Ba3Lu2S6 (I4/mmm)

Ba3Lu2S6 was derived from Ba3Y2S6 (I4/mmm; itself made from Ba3In2O6 by substitution) by replacing Y by Lu.

Method
The geometry is from PBEsol (VASP, 450 eV cutoff) under symmetry constraints. Single-point runs followed with PBE (ABINIT). Values from the machine-learned potential PET-OMAD-S follow a separate relaxation.

Computing times, on virtual CPUs of a shared server
Method | k-points | One run
PBEsol (VASP) | 5×5×5 | not given
PBE (ABINIT) | 5×5×5 | 30 min on 12 CPUs
PET-OMAD-S | n/a | under 1 s on 1 CPU
One run is the wall time to compute the 11-atom cell from scratch, at fixed geometry with those k-points, plus any analysis of its bands, orbitals and charges, which differs between methods.

The formation energy's elemental references include the S8 molecule.

Structure
The crystal is tetragonal (I4/mmm). Its primitive cell in JSON:
{"lattice_angstrom": [[0.0, 0.0, 5.0254], [-5.0254, 0.0, 0.0], [2.5127, -12.395, 2.5127]], "species": ["S", "S", "S", "S", "S", "S", "Lu", "Lu", "Ba", "Ba", "Ba"], "fractional": [[0.799, 0.201, 0.4021], [0.201, 0.799, 0.5979], [0.419, 0.081, 0.162], [0.919, 0.581, 0.162], [0.581, 0.919, 0.838], [0.081, 0.419, 0.838], [0.898, 0.102, 0.2039], [0.102, 0.898, 0.7961], [0.6755, 0.3245, 0.649], [0.3245, 0.6755, 0.351], [0.5, 0.5, 0.0]]}

Properties
Property | Method and value
Band gap (eV) | PBEsol gives 1.38, PBE gives 1.53
Formation energy (eV/atom) | PET-OMAD-S gives −1.986
Volume per atom (Å³) | PBEsol gives 28.46, PET-OMAD-S gives 28.20
Bulk modulus (GPa) | PET-OMAD-S gives 49

In PBEsol the gap is direct; the valence edge is mainly S p; the conduction edge is mainly Lu d, Ba d and Lu p.

Stability
At 0 K, PET-OMAD-S finds it unstable, with imaginary vibration in a supercell of 44 atoms (down to 60i cm⁻¹).